Relaxed structures: MnFe5Ni

In MnFe5Ni, every Mn atom was replaced by Cr or Re. Each began in the structure of MnFe5Ni, and the atoms and the lattice relaxed within its symmetry.

CrFe5Ni (R3m), spin-polarized, relaxed in r2SCAN (doubtful):
{"group": "R3m", "cell": {"a": 2.581, "c": 43.174}, "sites": [["Cr", "3a", 0, 0, 0.9999], ["Fe", "3a", 0, 0, 0.2856], ["Fe", "3a", 0, 0, 0.4299], ["Fe", "3a", 0, 0, 0.5709], ["Fe", "3a", 0, 0, 0.7147], ["Fe", "3a", 0, 0, 0.856], ["Ni", "3a", 0, 0, 0.143]]}

ReFe5Ni (R3m), spin-polarized, unstable to distortion according to a learned potential, relaxed in r2SCAN (doubtful):
{"group": "R3m", "cell": {"a": 2.663, "c": 42.446}, "sites": [["Fe", "3a", 0, 0, 0.2831], ["Fe", "3a", 0, 0, 0.4305], ["Fe", "3a", 0, 0, 0.5698], ["Fe", "3a", 0, 0, 0.7175], ["Fe", "3a", 0, 0, 0.8558], ["Ni", "3a", 0, 0, 0.143], ["Re", "3a", 0, 0, 0.0004]]}
